Relaxed structures: Ag

The outermost plane of Ag on both faces of a (001) film of Ag was replaced by Co, Pd or Pt. The film has 4 atoms in its cell. They relaxed, at the in-plane lattice that an earlier step gave it.

A (001) film of Ag, about 8 Å thick, relaxed in PBEsol (GPAW):
4
Lattice="2.8646 0 0 0 2.8646 0 0 0 19.0794" pbc="T T F"
Ag 1.432 1.432 6.526
Ag 0 0 8.519
Ag 1.432 1.432 10.56
Ag 0 0 12.553

A (001) film of Ag, about 8 Å thick, with Co for the outermost Ag, spin-polarized, relaxed in PBEsol (GPAW):
4
Lattice="2.8646 0 0 0 2.8646 0 0 0 19.0277" pbc="T T F"
Co 1.432 1.432 6.81
Ag 0 0 8.488
Ag 1.432 1.432 10.54
Co 0 0 12.218

A (001) film of Ag, about 8 Å thick, with Pd for the outermost Ag, relaxed in PBEsol (GPAW):
4
Lattice="2.8646 0 0 0 2.8646 0 0 0 19.0277" pbc="T T F"
Pd 1.432 1.432 6.634
Ag 0 0 8.512
Ag 1.432 1.432 10.516
Pd 0 0 12.394

A (001) film of Ag, about 8 Å thick, with Pt for the outermost Ag, relaxed in PBEsol (GPAW):
4
Lattice="2.8646 0 0 0 2.8646 0 0 0 19.0277" pbc="T T F"
Pt 1.432 1.432 6.587
Ag 0 0 8.508
Ag 1.432 1.432 10.52
Pt 0 0 12.441
